Relaxed structures: CuSiO3

Sheets with different numbers of (001) layers were taken from layered CuSiO3, stacked as in the bulk. Indices refer to the conventional cell of the ordered crystal (Pmma). Each sheet stands free in vacuum, and its atoms and in-plane lattice relaxed.

CuSiO3 (Pmma), spin-polarized, not the ground state, relaxed in PBE+D3(BJ) (Quantum ESPRESSO):
{"group": "Pmma", "cell": {"a": 8.545, "b": 2.851, "c": 4.716}, "sites": [["Cu", "2c", 0, 0, 0.5], ["O", "2e", 0.25, 0, 0.9023], ["O", "4j", 0.0914, 0.5, 0.28], ["Si", "2f", 0.25, 0.5, 0.0887]]}

A sheet of CuSiO3 (Pmma), 1 layer, spin-polarized, not the ground state, relaxed in PBE+D3(BJ) (Quantum ESPRESSO):
10
Lattice="6.704 0 0 0 2.8433 0 0 0 18.6763" pbc="T T F"
O 5.028 0 6.268
Si 5.028 1.422 7.119
O 3.676 1.422 8.065
O 6.38 1.422 8.065
Cu 0 0 9.338
Cu 3.352 0 9.338
O 0.324 1.422 10.612
O 3.028 1.422 10.612
Si 1.676 1.422 11.558
O 1.676 0 12.408

A sheet of CuSiO3 (Pmma), 2 layers, spin-polarized, not the ground state, relaxed in PBE+D3(BJ) (Quantum ESPRESSO):
20
Lattice="8.1873 0 0 0 2.8501 0 0 0 23.4243" pbc="T T F"
O 6.14 0 6.36
Si 6.14 1.425 7.208
O 4.779 1.425 8.128
O 7.502 1.425 8.128
Cu 4.112 0 9.239
Cu 8.169 0 9.239
O 0.696 1.425 10.333
O 3.398 1.425 10.333
Si 2.047 1.425 11.25
O 6.14 0 11.298
O 2.047 0 12.126
Si 6.14 1.425 12.175
O 4.79 1.425 13.092
O 7.491 1.425 13.092
Cu 0.019 0 14.185
Cu 4.075 0 14.185
O 0.686 1.425 15.296
O 3.408 1.425 15.296
Si 2.047 1.425 16.216
O 2.047 0 17.065
